Relaxed structures: Bi3SbTe6

Biaxial strain was applied to Bi3SbTe6 in the (100) plane. Positive strain is tensile. Indices refer to the conventional cell of the ordered crystal (Cm). On the hexagonal axes of the simpler crystal in which Sb and Bi aren't told apart, (100) is of the type {0001}. The atoms and the rest of the lattice relaxed, so that the only stress is the imposed one.

Bi3SbTe6 (Cm), -2% biaxial strain in the (100) plane, relaxed in PBE+D3(BJ) (VASP):
{"group": "Cm", "cell": {"a": 20.712, "b": 4.269, "c": 7.403, "beta": 96.82}, "sites": [["Bi", "2a", 0.0987, 0, 0.7002], ["Bi", "2a", 0.3991, 0.5, 0.3002], ["Bi", "2a", 0.4025, 0, 0.8005], ["Sb", "2a", 0.1005, 0.5, 0.199], ["Te", "2a", 0.0009, 0.5, 0.4957], ["Te", "2a", 0.0023, 0, 0.0054], ["Te", "2a", 0.1841, 0, 0.3881], ["Te", "2a", 0.185, 0.5, 0.9017], ["Te", "2a", 0.3134, 0.5, 0.607], ["Te", "2a", 0.3136, 0, 0.1021]]}

Bi3SbTe6 (Cm), -1% biaxial strain in the (100) plane, relaxed in PBE+D3(BJ) (VASP):
{"group": "Cm", "cell": {"a": 20.489, "b": 4.313, "c": 7.478, "beta": 96.96}, "sites": [["Bi", "2a", 0.099, 0, 0.7004], ["Bi", "2a", 0.3991, 0.5, 0.3002], ["Bi", "2a", 0.4021, 0, 0.8003], ["Sb", "2a", 0.1005, 0.5, 0.199], ["Te", "2a", 0.0009, 0.5, 0.4961], ["Te", "2a", 0.0022, 0, 0.005], ["Te", "2a", 0.1843, 0, 0.3879], ["Te", "2a", 0.1852, 0.5, 0.9021], ["Te", "2a", 0.3131, 0.5, 0.6065], ["Te", "2a", 0.3135, 0, 0.1024]]}

Bi3SbTe6 (Cm), +1% biaxial strain in the (100) plane, relaxed in PBE+D3(BJ) (VASP):
{"group": "Cm", "cell": {"a": 20.063, "b": 4.4, "c": 7.629, "beta": 97.25}, "sites": [["Bi", "2a", 0.0995, 0, 0.7007], ["Bi", "2a", 0.399, 0.5, 0.3003], ["Bi", "2a", 0.4015, 0, 0.8], ["Sb", "2a", 0.1008, 0.5, 0.1989], ["Te", "2a", 0.001, 0.5, 0.497], ["Te", "2a", 0.002, 0, 0.0041], ["Te", "2a", 0.1843, 0, 0.3875], ["Te", "2a", 0.1853, 0.5, 0.9027], ["Te", "2a", 0.3128, 0.5, 0.6058], ["Te", "2a", 0.3137, 0, 0.103]]}

Bi3SbTe6 (Cm), +2% biaxial strain in the (100) plane, relaxed in PBE+D3(BJ) (VASP):
{"group": "Cm", "cell": {"a": 19.842, "b": 4.444, "c": 7.705, "beta": 97.41}, "sites": [["Bi", "2a", 0.0998, 0, 0.7008], ["Bi", "2a", 0.3989, 0.5, 0.3002], ["Bi", "2a", 0.4013, 0, 0.7999], ["Sb", "2a", 0.1009, 0.5, 0.1989], ["Te", "2a", 0.0011, 0.5, 0.4975], ["Te", "2a", 0.0019, 0, 0.0037], ["Te", "2a", 0.1844, 0, 0.3872], ["Te", "2a", 0.1855, 0.5, 0.9029], ["Te", "2a", 0.3126, 0.5, 0.6055], ["Te", "2a", 0.3136, 0, 0.1033]]}

Bi3SbTe6 (Cm), +2% biaxial strain in the (100) plane, other dimensions held, relaxed in PBE+D3(BJ) (VASP):
{"group": "Cm", "cell": {"a": 20.282, "b": 4.444, "c": 7.705, "beta": 97.24}, "sites": [["Bi", "2a", 0.0987, 0, 0.7005], ["Bi", "2a", 0.3999, 0.5, 0.3005], ["Bi", "2a", 0.4024, 0, 0.8004], ["Sb", "2a", 0.0999, 0.5, 0.1983], ["Te", "2a", 0.001, 0.5, 0.4977], ["Te", "2a", 0.0019, 0, 0.0036], ["Te", "2a", 0.182, 0, 0.3861], ["Te", "2a", 0.1831, 0.5, 0.9025], ["Te", "2a", 0.3153, 0.5, 0.6065], ["Te", "2a", 0.3159, 0, 0.104]]}
